Relaxed structures: Sr3Ga2Al2

In Sr3Ga2Al2, one Al atom in 8 was replaced by Zn, Cd or Tl. All runs used one cell of 28 atoms, in which the atoms and the lattice relaxed.

Sr3Ga2Al2 (C2/m), relaxed in r2SCAN:
{"group": "C2/m", "cell": {"a": 12.108, "b": 4.44, "c": 8.64, "beta": 115.79}, "sites": [["Al", "4i", 0.1939, 0.5, 0.9294], ["Ga", "4i", 0.0168, 0.5, 0.3424], ["Sr", "2a", 0, 0, 0], ["Sr", "4i", 0.1889, 0, 0.6358]]}

Sr3Ga2Al2 (C2/m), relaxed in PBEsol:
{"group": "C2/m", "cell": {"a": 11.95, "b": 4.399, "c": 8.512, "beta": 115.28}, "sites": [["Al", "4i", 0.193, 0.5, 0.929], ["Ga", "4i", 0.0182, 0.5, 0.3439], ["Sr", "2a", 0, 0, 0], ["Sr", "4i", 0.1896, 0, 0.6359]]}

Sr3Ga2Al2 (C2/m), relaxed in r2SCAN+rVV10:
{"group": "C2/m", "cell": {"a": 12.056, "b": 4.423, "c": 8.592, "beta": 115.64}, "sites": [["Al", "4i", 0.1937, 0.5, 0.9292], ["Ga", "4i", 0.0171, 0.5, 0.3426], ["Sr", "2a", 0, 0, 0], ["Sr", "4i", 0.189, 0, 0.6352]]}

Sr3Ga2Al2 (C2/m), relaxed in HISS:
{"group": "C2/m", "cell": {"a": 12.178, "b": 4.424, "c": 8.685, "beta": 116.03}, "sites": [["Al", "4i", 0.1944, 0.5, 0.9295], ["Ga", "4i", 0.0161, 0.5, 0.3436], ["Sr", "2a", 0, 0, 0], ["Sr", "4i", 0.1912, 0, 0.6377]]}

Sr3Ga2Al2 (C2/m), relaxed in HSE06:
{"group": "C2/m", "cell": {"a": 12.18, "b": 4.427, "c": 8.694, "beta": 115.87}, "sites": [["Al", "4i", 0.1942, 0.5, 0.9298], ["Ga", "4i", 0.0169, 0.5, 0.343], ["Sr", "2a", 0, 0, 0], ["Sr", "4i", 0.1909, 0, 0.6379]]}

Zn substituting for Al in Sr3Ga2Al2 (C2/m), 1 in 8, relaxed in r2SCAN:
28
Lattice="0 8.9109 0 3.7267 4.4555 -7.733 -12.0552 0 -0.048" pbc="T T T"
Sr -2.324 6.666 -7.725
Sr -2.324 11.156 -7.725
Zn -4.946 4.455 -7.221
Al 1.122 6.684 -7.2
Al -4.913 8.911 -7.227
Al 1.122 11.138 -7.2
Ga -3.418 4.455 -5.14
Ga -9.412 6.689 -5.125
Ga -3.386 8.911 -5.1
Ga -9.412 11.133 -5.125
Sr -5.925 6.677 -4.966
Sr -5.925 11.145 -4.966
Sr 0.098 4.455 -4.927
Sr 0.099 8.911 -4.913
Sr -2.396 2.231 -2.842
Sr -8.402 4.455 -2.843
Sr -2.396 6.679 -2.842
Sr -8.428 8.911 -2.835
Ga -4.937 4.455 -2.695
Ga -4.953 8.911 -2.679
Ga 1.104 2.259 -2.649
Ga 1.104 6.651 -2.649
Al -9.439 2.208 -0.569
Al -3.427 4.455 -0.562
Al -9.439 6.703 -0.569
Al -3.421 8.911 -0.564
Sr -12.042 4.455 -0.059
Sr -12.035 8.911 -0.066

Zn substituting for Al in Sr3Ga2Al2 (C2/m), 1 in 8, relaxed in PBEsol:
28
Lattice="0 8.8423 0 3.6312 4.4211 -7.6213 -11.8908 0 -0.117" pbc="T T T"
Sr -2.337 6.613 -7.65
Sr -2.337 11.072 -7.65
Zn -4.914 4.421 -7.163
Al -4.878 8.842 -7.17
Al 1.074 6.632 -7.107
Al 1.074 11.052 -7.107
Ga -3.393 4.421 -5.094
Ga -9.299 6.638 -5.112
Ga -3.358 8.842 -5.051
Ga -9.299 11.047 -5.112
Sr 0.063 4.421 -4.867
Sr -5.878 6.626 -4.94
Sr 0.065 8.842 -4.85
Sr -5.878 11.058 -4.94
Sr -8.3 4.421 -2.862
Sr -8.325 8.842 -2.852
Sr -2.375 2.216 -2.826
Sr -2.375 6.626 -2.826
Ga -4.899 4.421 -2.697
Ga -4.911 8.842 -2.686
Ga 1.061 2.244 -2.62
Ga 1.061 6.598 -2.62
Al -9.319 2.188 -0.618
Al -3.393 4.421 -0.576
Al -9.319 6.654 -0.618
Al -3.384 8.842 -0.582
Sr -11.879 4.421 -0.125
Sr -11.872 8.842 -0.133

Zn substituting for Al in Sr3Ga2Al2 (C2/m), 1 in 8, relaxed in r2SCAN+rVV10:
28
Lattice="0 8.8798 0 3.6951 4.4399 -7.6907 -11.9999 0 -0.0704" pbc="T T T"
Sr -2.328 6.64 -7.695
Sr -2.328 11.12 -7.695
Zn -4.936 4.44 -7.196
Al 1.104 6.66 -7.164
Al -4.901 8.88 -7.203
Al 1.104 11.099 -7.164
Ga -3.412 4.44 -5.121
Ga -9.376 6.664 -5.119
Ga -3.38 8.88 -5.081
Ga -9.376 11.096 -5.119
Sr -5.911 6.652 -4.951
Sr -5.911 11.107 -4.951
Sr 0.083 4.44 -4.899
Sr 0.085 8.88 -4.884
Sr -8.366 4.44 -2.851
Sr -2.386 2.225 -2.839
Sr -2.386 6.655 -2.839
Sr -8.39 8.88 -2.842
Ga -4.925 4.44 -2.69
Ga -4.937 8.88 -2.678
Ga 1.091 2.252 -2.635
Ga 1.091 6.628 -2.635
Al -9.395 2.199 -0.586
Al -3.414 4.44 -0.566
Al -9.395 6.681 -0.586
Al -3.406 8.88 -0.571
Sr -11.987 4.44 -0.08
Sr -11.979 8.88 -0.088

Zn substituting for Al in Sr3Ga2Al2 (C2/m), 1 in 8, relaxed in HISS:
28
Lattice="0 8.8928 0 3.7594 4.4464 -7.7718 -12.1321 0 -0.0344" pbc="T T T"
Sr -2.329 6.661 -7.755
Sr -2.329 11.125 -7.755
Al -4.945 8.893 -7.255
Zn -4.971 4.446 -7.244
Al 1.131 6.669 -7.236
Al 1.131 11.116 -7.236
Ga -3.436 4.446 -5.143
Ga -9.481 6.672 -5.132
Ga -3.419 8.893 -5.106
Ga -9.481 11.114 -5.132
Sr 0.077 4.446 -4.974
Sr -5.975 6.667 -4.994
Sr -5.975 11.119 -4.994
Sr 0.086 8.893 -4.946
Sr -2.386 2.237 -2.836
Sr -8.422 4.446 -2.832
Sr -2.386 6.656 -2.836
Sr -8.472 8.893 -2.821
Ga 1.131 2.291 -2.674
Ga -4.96 4.446 -2.698
Ga 1.131 6.602 -2.674
Ga -4.965 8.893 -2.692
Al -9.499 2.217 -0.565
Al -3.44 4.446 -0.557
Al -9.499 6.676 -0.565
Al -3.434 8.893 -0.565
Sr -12.11 8.893 -0.065
Sr -12.12 4.446 -0.044

Zn substituting for Al in Sr3Ga2Al2 (C2/m), 1 in 8, relaxed in HSE06:
28
Lattice="0 8.9045 0 3.7498 4.4523 -7.7852 -12.131 0 -0.0489" pbc="T T T"
Sr -2.337 6.67 -7.778
Sr -2.337 11.139 -7.778
Zn -4.978 4.452 -7.268
Al 1.125 6.678 -7.252
Al -4.948 8.905 -7.281
Al 1.125 11.131 -7.252
Ga -3.43 4.452 -5.158
Ga -9.472 6.679 -5.159
Ga -9.472 11.13 -5.159
Ga -3.408 8.905 -5.128
Sr 0.075 4.452 -4.985
Sr -5.975 6.679 -5.014
Sr 0.087 8.905 -4.959
Sr -5.975 11.13 -5.014
Sr -2.395 2.236 -2.844
Sr -8.43 4.452 -2.848
Sr -2.395 6.669 -2.844
Sr -8.48 8.905 -2.837
Ga 1.115 2.291 -2.675
Ga -4.974 4.452 -2.707
Ga 1.115 6.614 -2.675
Ga -4.985 8.905 -2.697
Al -9.503 2.221 -0.576
Al -3.442 4.452 -0.56
Al -9.503 6.683 -0.576
Al -3.44 8.905 -0.567
Sr -12.12 4.452 -0.057
Sr -12.111 8.905 -0.078

Cd substituting for Al in Sr3Ga2Al2 (C2/m), 1 in 8, relaxed in r2SCAN:
28
Lattice="0 9.0078 0 3.7059 4.5039 -7.735 -12.0577 0 -0.0819" pbc="T T T"
Sr -2.334 6.772 -7.754
Sr -2.334 11.244 -7.754
Al -4.924 9.008 -7.261
Cd -4.948 4.504 -7.24
Al 1.094 6.754 -7.207
Al 1.094 11.261 -7.207
Ga -9.429 6.754 -5.172
Ga -9.429 11.262 -5.172
Ga -3.382 9.008 -5.127
Ga -3.385 4.504 -5.027
Sr -5.925 6.799 -4.972
Sr -5.925 11.217 -4.972
Sr 0.079 4.504 -4.932
Sr 0.099 9.008 -4.918
Sr -8.397 4.504 -2.911
Sr -8.484 9.008 -2.887
Sr -2.401 2.23 -2.839
Sr -2.401 6.778 -2.839
Ga 1.092 2.304 -2.671
Ga -4.923 4.504 -2.715
Ga 1.092 6.704 -2.671
Ga -4.988 9.008 -2.667
Al -9.476 2.311 -0.64
Al -3.418 4.504 -0.568
Al -9.476 6.697 -0.64
Al -3.437 9.008 -0.564
Sr -0.003 4.504 -0.004
Sr 0.001 9.008 -0.024

Cd substituting for Al in Sr3Ga2Al2 (C2/m), 1 in 8, relaxed in PBEsol:
28
Lattice="0 8.9604 0 3.5891 4.4802 -7.5977 -11.88 0 -0.1774" pbc="T T T"
Sr -2.361 6.736 -7.665
Sr -2.361 11.185 -7.665
Sr 3.584 8.96 -7.597
Cd -4.928 4.48 -7.177
Al -4.901 8.96 -7.196
Al 1.028 6.718 -7.098
Al 1.028 11.203 -7.098
Ga -9.314 6.715 -5.174
Ga -9.314 11.206 -5.174
Ga -3.364 8.96 -5.073
Ga -3.362 4.48 -4.993
Sr 0.041 4.48 -4.854
Sr -5.878 6.763 -4.938
Sr -5.878 11.158 -4.938
Sr 0.062 8.96 -4.84
Sr -8.296 4.48 -2.948
Sr -8.389 8.96 -2.922
Sr -2.389 2.219 -2.831
Sr -2.389 6.741 -2.831
Ga -4.888 4.48 -2.714
Ga -4.949 8.96 -2.676
Ga 1.042 2.293 -2.63
Ga 1.042 6.668 -2.63
Al -9.346 2.295 -0.703
Al -9.346 6.665 -0.703
Al -3.378 4.48 -0.59
Al -3.399 8.96 -0.586
Sr 0.001 8.96 -0.028

Cd substituting for Al in Sr3Ga2Al2 (C2/m), 1 in 8, relaxed in r2SCAN+rVV10:
28
Lattice="0 8.9775 0 3.6713 4.4887 -7.6883 -12.0008 0 -0.1081" pbc="T T T"
Sr -2.341 6.746 -7.719
Sr -2.341 11.209 -7.719
Cd -4.941 4.489 -7.214
Al 1.075 6.731 -7.169
Al -4.916 8.977 -7.234
Al 1.075 11.224 -7.169
Ga -9.391 6.73 -5.168
Ga -9.391 11.225 -5.168
Ga -3.377 8.977 -5.106
Ga -3.375 4.489 -5.016
Sr -5.912 6.772 -4.955
Sr -5.912 11.182 -4.955
Sr 0.065 4.489 -4.901
Sr 0.086 8.977 -4.887
Sr -8.361 4.489 -2.92
Sr -8.447 8.977 -2.895
Sr -2.393 2.223 -2.838
Sr -2.393 6.754 -2.838
Ga 1.078 2.296 -2.654
Ga -4.91 4.489 -2.71
Ga 1.078 6.681 -2.654
Ga -4.974 8.977 -2.666
Al -9.432 2.302 -0.657
Al -9.432 6.676 -0.657
Al -3.404 4.489 -0.574
Al -3.424 8.977 -0.569
Sr -0.003 4.489 -0.003
Sr 0.003 8.977 -0.026

Cd substituting for Al in Sr3Ga2Al2 (C2/m), 1 in 8, relaxed in HISS:
28
Lattice="0 8.964 0 3.7513 4.482 -7.7878 -12.1447 0 -0.0534" pbc="T T T"
Sr -2.331 6.747 -7.793
Sr -2.331 11.181 -7.793
Cd -4.961 4.482 -7.269
Al 1.116 6.722 -7.254
Al -4.955 8.964 -7.285
Al 1.116 11.206 -7.254
Ga -9.499 6.716 -5.171
Ga -9.499 11.212 -5.171
Ga -3.394 4.482 -5.055
Ga -3.415 8.964 -5.128
Sr 0.066 4.482 -4.995
Sr -5.98 6.756 -5
Sr 0.088 8.964 -4.955
Sr -5.98 11.172 -5
Sr -8.427 4.482 -2.882
Sr -8.525 8.964 -2.866
Sr -2.388 2.244 -2.834
Sr -2.388 6.72 -2.834
Ga 1.118 2.337 -2.694
Ga -4.965 4.482 -2.703
Ga 1.118 6.627 -2.694
Ga -4.988 8.964 -2.69
Al -9.539 2.303 -0.62
Al -3.438 4.482 -0.555
Al -9.539 6.661 -0.62
Al -3.446 8.964 -0.567
Sr -0.002 4.482 -0.001
Sr 0.005 8.964 -0.037

Cd substituting for Al in Sr3Ga2Al2 (C2/m), 1 in 8, relaxed in HSE06:
28
Lattice="0 8.9724 0 3.7416 4.4862 -7.7987 -12.1439 0 -0.0683" pbc="T T T"
Sr -2.339 6.753 -7.812
Sr -2.339 11.192 -7.812
Cd -4.97 4.486 -7.29
Al 1.111 6.728 -7.269
Al -4.958 8.972 -7.309
Al 1.111 11.217 -7.269
Ga -9.489 6.721 -5.2
Ga -9.489 11.224 -5.2
Ga -3.388 4.486 -5.072
Ga -3.404 8.972 -5.15
Sr 0.066 4.486 -5.003
Sr -5.98 6.767 -5.018
Sr 0.09 8.972 -4.967
Sr -5.98 11.177 -5.018
Sr -8.434 4.486 -2.899
Sr -8.535 8.972 -2.882
Sr -2.397 2.241 -2.842
Sr -2.397 6.731 -2.842
Ga 1.101 2.334 -2.692
Ga -4.977 4.486 -2.714
Ga 1.101 6.639 -2.692
Ga -5.011 8.972 -2.692
Al -9.543 2.305 -0.63
Al -3.44 4.486 -0.56
Al -9.543 6.667 -0.63
Al -3.453 8.972 -0.568
Sr -0.003 4.486 0
Sr 0.003 8.972 -0.037

Tl substituting for Al in Sr3Ga2Al2 (C2/m), 1 in 8, relaxed in r2SCAN:
28
Lattice="0 8.9372 0 3.7541 4.4686 -7.7864 -12.1139 0 -0.0342" pbc="T T T"
Sr -2.304 6.718 -7.801
Sr 3.733 8.937 -7.774
Sr -2.304 11.156 -7.801
Tl -4.911 4.469 -7.274
Al -4.909 8.937 -7.262
Al 1.129 6.703 -7.24
Al 1.129 11.172 -7.24
Ga -9.438 6.705 -5.165
Ga -9.438 11.17 -5.165
Ga -3.369 8.937 -5.141
Ga -3.327 4.469 -5.012
Sr 0.106 4.469 -4.955
Sr -5.936 6.724 -4.973
Sr 0.102 8.937 -4.955
Sr -5.936 11.151 -4.973
Sr -8.438 4.469 -2.898
Sr -8.483 8.937 -2.882
Sr -2.395 2.21 -2.827
Sr -2.395 6.727 -2.827
Ga 1.076 2.246 -2.687
Ga -4.963 4.469 -2.686
Ga 1.076 6.691 -2.687
Ga -4.992 8.937 -2.669
Al -9.532 2.305 -0.62
Al -3.446 4.469 -0.557
Al -9.532 6.632 -0.62
Al -3.456 8.937 -0.549
Sr -0.018 0 -0.001

Tl substituting for Al in Sr3Ga2Al2 (C2/m), 1 in 8, relaxed in PBEsol:
28
Lattice="0 8.8639 0 3.6658 4.4319 -7.6814 -11.9571 0 -0.0954" pbc="T T T"
Sr -2.31 6.668 -7.728
Sr 3.646 8.864 -7.671
Sr -2.31 11.06 -7.728
Tl -4.876 4.432 -7.213
Al 1.088 6.647 -7.153
Al -4.871 8.864 -7.202
Al 1.088 11.081 -7.153
Ga -9.331 6.647 -5.146
Ga -3.343 8.864 -5.086
Ga -9.331 11.081 -5.146
Ga -3.3 4.432 -4.969
Sr 0.074 4.432 -4.9
Sr -5.895 6.673 -4.945
Sr 0.07 8.864 -4.899
Sr -5.895 11.055 -4.945
Sr -8.336 4.432 -2.908
Sr -8.387 8.864 -2.895
Sr -2.372 2.193 -2.809
Sr -2.372 6.671 -2.809
Ga 1.038 2.23 -2.664
Ga -4.926 4.432 -2.688
Ga 1.038 6.634 -2.664
Ga -4.95 8.864 -2.677
Al -9.42 2.286 -0.662
Al -9.42 6.578 -0.662
Al -3.41 4.432 -0.571
Al -3.423 8.864 -0.563
Sr -0.019 8.864 -0.007

Tl substituting for Al in Sr3Ga2Al2 (C2/m), 1 in 8, relaxed in r2SCAN+rVV10:
28
Lattice="0 8.9033 0 3.7229 4.4517 -7.7427 -12.0602 0 -0.0566" pbc="T T T"
Sr -2.309 6.69 -7.766
Sr -2.309 11.117 -7.766
Sr 3.703 8.903 -7.731
Tl -4.904 4.452 -7.246
Al 1.113 6.678 -7.204
Al -4.9 8.903 -7.234
Al 1.113 11.129 -7.204
Ga -9.403 6.679 -5.158
Ga -9.403 11.128 -5.158
Ga -3.363 8.903 -5.12
Ga -3.319 4.452 -4.999
Sr -5.924 6.696 -4.956
Sr -5.924 11.11 -4.956
Sr 0.094 4.452 -4.927
Sr 0.089 8.903 -4.926
Sr -8.402 4.452 -2.904
Sr -8.447 8.903 -2.888
Sr -2.386 2.203 -2.824
Sr -2.386 6.7 -2.824
Ga 1.063 2.238 -2.671
Ga -4.95 4.452 -2.682
Ga 1.063 6.665 -2.671
Ga -4.976 8.903 -2.668
Al -9.49 2.295 -0.635
Al -3.434 4.452 -0.562
Al -9.49 6.608 -0.635
Al -3.442 8.903 -0.555
Sr -0.016 8.903 -0.003

Tl substituting for Al in Sr3Ga2Al2 (C2/m), 1 in 8, relaxed in HISS:
28
Lattice="0 8.9059 0 3.7974 4.4529 -7.8222 -12.1928 0 -0.005" pbc="T T T"
Sr -2.298 6.699 -7.823
Sr 3.776 8.906 -7.806
Sr -2.298 11.112 -7.823
Tl -4.927 4.453 -7.29
Al 1.149 6.68 -7.271
Al -4.931 8.906 -7.273
Al 1.149 11.132 -7.271
Ga -9.503 6.681 -5.149
Ga -3.396 8.906 -5.133
Ga -9.503 11.131 -5.149
Ga -3.357 4.453 -5.031
Sr 0.096 4.453 -4.993
Sr -5.988 6.7 -4.989
Sr 0.091 8.906 -4.984
Sr -5.988 11.112 -4.989
Sr -8.464 4.453 -2.871
Sr -8.51 8.906 -2.859
Sr -2.381 2.212 -2.817
Sr -2.381 6.694 -2.817
Ga 1.103 2.251 -2.704
Ga -4.982 4.453 -2.686
Ga 1.103 6.655 -2.704
Ga -4.992 8.906 -2.684
Al -9.582 2.294 -0.594
Al -9.582 6.612 -0.594
Al -3.463 4.453 -0.547
Al -3.467 8.906 -0.545
Sr -0.019 0 -0.001

Tl substituting for Al in Sr3Ga2Al2 (C2/m), 1 in 8, relaxed in HSE06:
28
Lattice="0 8.9155 0 3.7874 4.4577 -7.8366 -12.1959 0 -0.022" pbc="T T T"
Sr 3.767 8.915 -7.822
Tl -4.934 4.458 -7.314
Al 1.144 6.687 -7.289
Al -4.937 8.915 -7.3
Al 1.144 11.144 -7.289
Ga -9.499 6.687 -5.181
Ga -3.391 8.915 -5.156
Ga -9.499 11.144 -5.181
Ga -3.349 4.458 -5.046
Sr 0.094 4.458 -5.007
Sr -5.993 6.709 -5.011
Sr 0.089 8.915 -4.999
Sr -5.993 11.122 -5.011
Sr -8.475 4.458 -2.888
Sr -8.523 8.915 -2.876
Sr -2.391 2.213 -2.825
Sr -2.391 6.703 -2.825
Ga 1.085 2.252 -2.705
Ga -4.999 4.458 -2.696
Ga 1.085 6.663 -2.705
Ga -5.013 8.915 -2.691
Al -9.591 2.299 -0.609
Al -3.466 4.458 -0.552
Al -9.591 6.616 -0.609
Al -3.473 8.915 -0.549
Sr -6.095 2.25 -0.011
Sr -6.095 6.665 -0.011
Sr -0.019 8.915 -0.004
